Relaxed structures: InP

One point defect at a time was put into InP: P vacancy; P-on-In antisite; P interstitial. The perfect cell has 36 atoms. Its lattice was held, and the atoms relaxed.

A neutral P vacancy in InP (P63mc), 36-atom cell, spin-polarized, relaxed in PBEsol (Quantum ESPRESSO):
{"group": "R3m", "cell": {"a": 12.438, "c": 20.409}, "sites": [["In", "3a", 0, 0, 0.0397], ["In", "3a", 0, 0, 0.3893], ["In", "3a", 0, 0, 0.7215], ["In", "9b", 0.2035, 0.1018, 0.8949], ["In", "9b", 0.2202, 0.1101, 0.2204], ["In", "9b", 0.2221, 0.111, 0.5554], ["In", "18c", 0.0019, 0.3341, 0.3894], ["P", "3a", 0, 0, 0.264], ["P", "3a", 0, 0, 0.5973], ["P", "9b", 0.2175, 0.1087, 0.0934], ["P", "9b", 0.2192, 0.1096, 0.7677], ["P", "9b", 0.2222, 0.4444, 0.0975], ["P", "18c", 0.0009, 0.3316, 0.9306]]}

A neutral P-on-In antisite in InP (P63mc), 36-atom cell, relaxed in PBEsol (Quantum ESPRESSO):
{"group": "R3m", "cell": {"a": 12.438, "c": 20.409}, "sites": [["In", "3a", 0, 0, 0.3874], ["In", "3a", 0, 0, 0.7234], ["In", "9b", 0.2205, 0.1103, 0.2186], ["In", "9b", 0.221, 0.1105, 0.5552], ["In", "9b", 0.2222, 0.4444, 0.5595], ["In", "18c", 0.0004, 0.3343, 0.0554], ["P", "3a", 0, 0, 0.0566], ["P", "3a", 0, 0, 0.2624], ["P", "3a", 0, 0, 0.5985], ["P", "3a", 0, 0, 0.9417], ["P", "9b", 0.2127, 0.1063, 0.0919], ["P", "9b", 0.2211, 0.1105, 0.7668], ["P", "9b", 0.2213, 0.1106, 0.4304], ["P", "18c", 0.0005, 0.3313, 0.2634]]}

A neutral P interstitial in InP (P63mc), 36-atom cell, spin-polarized, relaxed in PBEsol (Quantum ESPRESSO):
37
Lattice="-3.5905 6.8028 -6.219 -7.1811 -6.8028 0 -3.5905 6.8028 6.219" pbc="T T T"
P -4.848 2.573 -4.161
P -9.539 -0.819 -4.086
In -9.547 3.454 -4.097
In -4.763 6.808 -4.115
In -5.956 10.188 -2.118
P -5.942 -0.768 -2.015
In -8.344 0.038 -2.013
P -8.359 2.581 -2.038
In -5.961 3.432 -2.033
P -5.962 5.979 -2.042
In -8.36 6.829 -2.043
P -2.391 2.158 -1.946
P -11.952 2.572 -0.058
P -4.824 -4.254 0.037
In -9.552 3.431 0.041
P -9.558 5.979 0.034
In -11.952 6.808 0.036
In -4.768 6.84 0.035
In -9.627 10.191 0.001
P -2.381 -0.875 0.059
P -9.545 -0.768 0.066
In -4.737 0.071 0.052
P -4.807 2.593 0.06
In -2.436 3.525 0.131
In -6.075 10.281 1.918
P -6.011 5.907 2.027
P -8.327 -4.254 2.059
P -5.965 -0.813 2.103
In -8.356 0.07 2.142
P -8.319 2.592 2.088
In -5.978 3.383 2.087
In -8.358 6.841 2.108
P -11.265 2.157 3.181
In -4.798 6.544 4.121
P -9.525 -0.879 4.186
P -4.776 2.577 4.164
In -9.442 3.524 4.177
